Relaxed structures: La2Ag3CuAl4

The amount of Ga in La2Ag3CuAl4 was varied, by putting it in place of one Al atom (site 2 of 3) in cells of 50, 20 and 10 atoms. In each cell the atoms and the lattice relaxed.

La2Ag3CuAl4 (P-4m2), relaxed in optB88-vdW (VASP):
{"group": "P-4m2", "cell": {"a": 4.435, "c": 10.64}, "sites": [["Ag", "1b", 0.5, 0.5, 0], ["Ag", "2g", 0, 0.5, 0.3652], ["Al", "1c", 0.5, 0.5, 0.5], ["Al", "1d", 0, 0, 0.5], ["Al", "2g", 0, 0.5, 0.1224], ["Cu", "1a", 0, 0, 0], ["La", "2g", 0, 0.5, 0.7561]]}

La2Ag3CuAl4 (P-4m2), relaxed in HSE06 (our DFT code):
{"group": "P-4m2", "cell": {"a": 4.426, "c": 10.702}, "sites": [["Ag", "1b", 0.5, 0.5, 0], ["Ag", "2g", 0, 0.5, 0.3653], ["Al", "1c", 0.5, 0.5, 0.5], ["Al", "1d", 0, 0, 0.5], ["Al", "2g", 0, 0.5, 0.1219], ["Cu", "1a", 0, 0, 0], ["La", "2g", 0, 0.5, 0.7548]]}

La2Ag3CuAl4 (P-4m2), relaxed in HSE12s (our DFT code):
{"group": "P-4m2", "cell": {"a": 4.435, "c": 10.718}, "sites": [["Ag", "1b", 0.5, 0.5, 0], ["Ag", "2g", 0, 0.5, 0.3654], ["Al", "1c", 0.5, 0.5, 0.5], ["Al", "1d", 0, 0, 0.5], ["Al", "2g", 0, 0.5, 0.1221], ["Cu", "1a", 0, 0, 0], ["La", "2g", 0, 0.5, 0.7546]]}

Ga substituting for Al (site 2 of 3) in La2Ag3CuAl4 (P-4m2), 5% Ga, relaxed in r2SCAN (our DFT code):
50
Lattice="-8.8575 4.4286 0 -4.4289 -8.8576 0 0 0 10.5926" pbc="T T T"
Cu -8.874 -4.431 0.005
Ag -11.091 -2.225 0.001
Ag -6.643 -2.214 0
Ag -2.196 -2.204 0.001
Cu -4.412 0.002 0.005
Cu 0 0 0.001
Al -11.079 -4.427 1.296
Al -6.644 -4.44 1.264
Al -2.214 -4.429 1.267
Al -6.642 0.011 1.264
Al -2.207 -0.002 1.296
La -4.429 -6.655 2.607
La -8.856 -2.216 2.563
La -4.43 -2.213 2.563
La -8.858 2.226 2.607
La -4.429 2.214 2.574
Ag -11.054 -4.432 3.894
Ag -6.642 -4.418 3.854
Ag -2.214 -4.429 3.857
Ag -6.645 -0.011 3.854
Ag -2.232 0.003 3.894
Al -6.665 -6.613 5.296
Al -8.839 -4.426 5.302
Al -4.432 -4.41 5.29
Al -11.042 -2.193 5.296
Al -6.643 -2.214 5.296
Al -2.245 -2.236 5.296
Al -8.854 -0.019 5.29
Al -4.447 -0.003 5.302
Ga 0 0 5.296
Al -6.621 2.184 5.296
Ag -4.426 -6.625 6.698
Ag -8.847 -2.216 6.739
Ag -4.439 -2.213 6.739
Ag -8.861 2.196 6.698
Ag -4.429 2.214 6.735
La -11.083 -4.429 7.986
La -6.641 -4.428 8.03
La -2.214 -4.429 8.02
La -6.645 -0.001 8.03
La -2.203 0 7.986
Al -4.431 -6.652 9.296
Al -8.869 -2.215 9.329
Al -4.418 -2.214 9.329
Al -8.856 2.223 9.296
Al -4.429 2.214 9.325
Ag -6.632 -6.662 10.591
Cu -4.427 -4.446 10.587
Cu -8.859 0.017 10.587
Ag -6.654 2.233 10.591

Ga substituting for Al (site 2 of 3) in La2Ag3CuAl4 (P-4m2), 5% Ga, relaxed in PBEsol (our DFT code):
50
Lattice="-8.8019 4.401 0 -4.4009 -8.8018 0 0 0 10.4366" pbc="T T T"
Cu -8.818 -4.403 0.004
Ag -11.021 -2.21 0.002
Ag -6.601 -2.2 0
Ag -2.182 -2.191 0.002
Cu -4.385 0.002 0.004
Cu 0 0 0
Al -11.009 -4.399 1.292
Al -6.602 -4.412 1.259
Al -2.2 -4.401 1.265
Al -6.6 0.011 1.259
Al -2.194 -0.002 1.292
La -8.801 -2.202 2.523
La -4.402 -2.198 2.523
La -4.401 2.2 2.533
La -4.401 -6.613 2.565
La -8.802 2.212 2.565
Ag -10.987 -4.404 3.842
Ag -6.6 -4.391 3.805
Ag -2.2 -4.401 3.811
Ag -6.603 -0.009 3.805
Ag -2.216 0.003 3.842
Al -6.618 -6.576 5.218
Al -8.786 -4.398 5.224
Al -4.404 -4.385 5.213
Al -10.978 -2.184 5.219
Al -6.601 -2.2 5.218
Al -2.225 -2.217 5.219
Al -8.799 -0.016 5.213
Al -4.417 -0.003 5.224
Ga 0 0 5.219
Al -6.585 2.175 5.218
Ag -4.398 -6.586 6.595
Ag -8.792 -2.202 6.631
Ag -4.41 -2.199 6.631
Ag -8.805 2.185 6.595
Ag -4.401 2.2 6.626
La -11.014 -4.401 7.871
La -6.599 -4.4 7.913
La -2.2 -4.401 7.903
La -6.604 -0.001 7.913
La -2.189 0 7.871
Al -4.403 -6.609 9.146
Al -8.8 2.208 9.146
Al -8.813 -2.2 9.177
Al -4.39 -2.201 9.177
Al -4.401 2.2 9.172
Ag -6.592 -6.62 10.435
Cu -4.399 -4.417 10.432
Cu -8.804 0.016 10.432
Ag -6.611 2.219 10.435

Ga substituting for Al (site 2 of 3) in La2Ag3CuAl4 (P-4m2), 5% Ga, relaxed in HSE06 (our DFT code):
50
Lattice="-8.8989 4.4499 0 -4.4496 -8.9 0 0 0 10.5912" pbc="T T T"
Cu -8.917 -4.453 0.004
Ag -11.143 -2.236 0.002
Ag -6.674 -2.225 0
Ag -2.206 -2.214 0.002
Cu -4.432 0.003 0.004
Cu 0 0 0
Al -6.676 -4.461 1.27
Al -11.131 -4.449 1.305
Al -2.225 -4.45 1.275
Al -6.673 0.011 1.27
Al -2.217 -0.001 1.305
La -4.45 -6.687 2.626
La -8.898 -2.226 2.58
La -4.451 -2.224 2.58
La -8.899 2.237 2.626
La -4.449 2.225 2.592
Ag -11.101 -4.453 3.899
Ag -6.672 -4.44 3.857
Ag -2.225 -4.45 3.863
Ag -6.676 -0.011 3.857
Ag -2.247 0.003 3.899
Al -6.696 -6.646 5.295
Al -8.878 -4.446 5.302
Al -4.454 -4.427 5.289
Al -11.093 -2.205 5.295
Al -6.674 -2.225 5.296
Al -2.256 -2.246 5.295
Al -8.895 -0.023 5.289
Al -4.471 -0.004 5.302
Ga 0 0 5.295
Al -6.652 2.195 5.295
Ag -4.446 -6.653 6.69
Ag -8.888 -2.228 6.735
Ag -4.46 -2.222 6.735
Ag -8.902 2.203 6.69
Ag -4.449 2.225 6.73
La -11.136 -4.45 7.967
La -6.672 -4.449 8.013
La -2.225 -4.45 8.001
La -6.676 -0.001 8.013
La -2.213 0 7.967
Al -4.451 -6.684 9.284
Al -8.91 -2.225 9.321
Al -4.438 -2.225 9.321
Al -8.898 2.234 9.284
Al -4.449 2.225 9.316
Ag -6.663 -6.693 10.59
Cu -4.447 -4.469 10.586
Cu -8.901 0.018 10.586
Ag -6.685 2.243 10.59

Ga substituting for Al (site 2 of 3) in La2Ag3CuAl4 (P-4m2), 5% Ga, relaxed in HSE12s (our DFT code):
50
Lattice="-8.9167 4.4588 0 -4.4585 -8.9179 0 0 0 10.612" pbc="T T T"
Cu -8.935 -4.462 0.003
Ag -11.166 -2.24 0.002
Ag -6.688 -2.23 0
Ag -2.21 -2.219 0.002
Cu -4.44 0.003 0.003
Cu 0 0 0.001
Al -11.154 -4.458 1.308
Al -6.689 -4.47 1.272
Al -2.229 -4.459 1.277
Al -6.686 0.011 1.272
Al -2.221 -0.001 1.308
La -4.459 -6.701 2.631
La -8.916 -2.23 2.585
La -4.459 -2.229 2.585
La -8.916 2.242 2.631
La -4.458 2.229 2.598
Ag -11.123 -4.462 3.907
Ag -2.229 -4.459 3.869
Ag -6.685 -4.448 3.863
Ag -6.69 -0.011 3.863
Ag -2.252 0.003 3.907
Al -6.711 -6.657 5.306
Al -8.894 -4.455 5.312
Al -4.463 -4.434 5.3
Al -2.262 -2.251 5.305
Al -11.113 -2.208 5.305
Al -6.688 -2.23 5.306
Al -8.913 -0.025 5.3
Al -4.481 -0.004 5.312
Ga 0 0 5.305
Al -6.664 2.198 5.306
Ag -4.455 -6.665 6.702
Ag -8.92 2.206 6.702
Ag -4.458 2.229 6.744
Ag -8.905 -2.233 6.751
Ag -4.47 -2.226 6.751
La -11.158 -4.459 7.983
La -6.685 -4.458 8.03
La -2.229 -4.459 8.017
La -6.69 -0.001 8.03
La -2.217 0 7.983
Al -4.46 -6.699 9.301
Al -8.928 -2.23 9.34
Al -4.447 -2.229 9.34
Al -8.915 2.24 9.301
Al -4.458 2.229 9.334
Ag -6.677 -6.707 10.611
Cu -4.456 -4.478 10.607
Cu -8.919 0.019 10.607
Ag -6.699 2.248 10.611

Ga substituting for Al (site 2 of 3) in La2Ag3CuAl4 (P-4m2), 12.5% Ga, relaxed in r2SCAN (our DFT code):
{"group": "I-42m", "cell": {"a": 6.278, "c": 21.055}, "sites": [["Ag", "4d", 0, 0.5, 0.25], ["Ag", "8i", 0.2486, 0.2486, 0.0669], ["Al", "2a", 0, 0, 0], ["Al", "4c", 0, 0.5, 0], ["Al", "8i", 0.2489, 0.2489, 0.1898], ["Cu", "4e", 0, 0, 0.2504], ["Ga", "2b", 0, 0, 0.5], ["La", "8i", 0.248, 0.248, 0.3725]]}

Ga substituting for Al (site 2 of 3) in La2Ag3CuAl4 (P-4m2), 12.5% Ga, relaxed in PBEsol (our DFT code):
{"group": "I-42m", "cell": {"a": 6.233, "c": 20.774}, "sites": [["Ag", "4d", 0, 0.5, 0.25], ["Ag", "8i", 0.2488, 0.2488, 0.0666], ["Al", "2a", 0, 0, 0], ["Al", "4c", 0, 0.5, 0], ["Al", "8i", 0.2488, 0.2488, 0.1891], ["Cu", "4e", 0, 0, 0.2505], ["Ga", "2b", 0, 0, 0.5], ["La", "8i", 0.2479, 0.2479, 0.3723]]}

Ga substituting for Al (site 2 of 3) in La2Ag3CuAl4 (P-4m2), 12.5% Ga, relaxed in HSE06 (our DFT code):
{"group": "I-42m", "cell": {"a": 6.302, "c": 21.095}, "sites": [["Ag", "4d", 0, 0.5, 0.25], ["Ag", "8i", 0.2483, 0.2483, 0.0669], ["Al", "2a", 0, 0, 0], ["Al", "4c", 0, 0.5, 0], ["Al", "8i", 0.249, 0.249, 0.1897], ["Cu", "4e", 0, 0, 0.2504], ["Ga", "2b", 0, 0, 0.5], ["La", "8i", 0.2479, 0.2479, 0.3732]]}

Ga substituting for Al (site 2 of 3) in La2Ag3CuAl4 (P-4m2), 12.5% Ga, relaxed in HSE12s (our DFT code):
{"group": "I-42m", "cell": {"a": 6.314, "c": 21.139}, "sites": [["Ag", "4d", 0, 0.5, 0.25], ["Ag", "8i", 0.2483, 0.2483, 0.0669], ["Al", "2a", 0, 0, 0], ["Al", "4c", 0, 0.5, 0], ["Al", "8i", 0.249, 0.249, 0.1896], ["Cu", "4e", 0, 0, 0.2504], ["Ga", "2b", 0, 0, 0.5], ["La", "8i", 0.248, 0.248, 0.3732]]}

Ga substituting for Al (site 2 of 3) in La2Ag3CuAl4 (P-4m2), 25% Ga, relaxed in r2SCAN (our DFT code):
10
Lattice="0 4.4223 0 -4.4223 0 0 0 0 10.6073" pbc="T T T"
Cu 0 0 0
Ag -2.211 2.211 0
Al -2.211 0 1.271
La 0 2.211 2.615
Ag -2.211 0 3.861
Ga 0 0 5.304
Al -2.211 2.211 5.304
Ag 0 2.211 6.746
La -2.211 0 7.993
Al 0 2.211 9.337

Ga substituting for Al (site 2 of 3) in La2Ag3CuAl4 (P-4m2), 25% Ga, relaxed in PBEsol (our DFT code):
10
Lattice="0 4.3877 0 -4.3877 0 0 0 0 10.4713" pbc="T T T"
Cu 0 0 0
Ag -2.194 2.194 0
Al -2.194 0 1.274
La 0 2.194 2.583
Ag -2.194 0 3.821
Ga 0 0 5.236
Al -2.194 2.194 5.236
Ag 0 2.194 6.651
La -2.194 0 7.888
Al 0 2.194 9.197

Ga substituting for Al (site 2 of 3) in La2Ag3CuAl4 (P-4m2), 25% Ga, relaxed in optB88-vdW (VASP):
10
Lattice="0 4.4423 0 -4.4423 0 0 0 0 10.6082" pbc="T T T"
Cu 0 0 0
Ag -2.221 2.221 0
Al -2.221 0 1.281
La 0 2.221 2.613
Ag -2.221 0 3.852
Ga 0 0 5.304
Al -2.221 2.221 5.304
Ag 0 2.221 6.757
La -2.221 0 7.995
Al 0 2.221 9.327

Ga substituting for Al (site 2 of 3) in La2Ag3CuAl4 (P-4m2), 25% Ga, relaxed in HSE06 (our DFT code):
10
Lattice="0 4.4334 0 -4.4334 0 0 0 0 10.6598" pbc="T T T"
Cu 0 0 0
Ag -2.217 2.217 0
Al -2.217 0 1.283
La 0 2.217 2.643
Ag -2.217 0 3.877
Ga 0 0 5.33
Al -2.217 2.217 5.33
Ag 0 2.217 6.782
La -2.217 0 8.017
Al 0 2.217 9.377

Ga substituting for Al (site 2 of 3) in La2Ag3CuAl4 (P-4m2), 25% Ga, relaxed in HSE12s (our DFT code):
10
Lattice="0 4.4414 0 -4.4414 0 0 0 0 10.6852" pbc="T T T"
Cu 0 0 0
Ag -2.221 2.221 0
Al -2.221 0 1.289
La 0 2.221 2.648
Ag -2.221 0 3.887
Ga 0 0 5.343
Al -2.221 2.221 5.343
Ag 0 2.221 6.798
La -2.221 0 8.037
Al 0 2.221 9.396
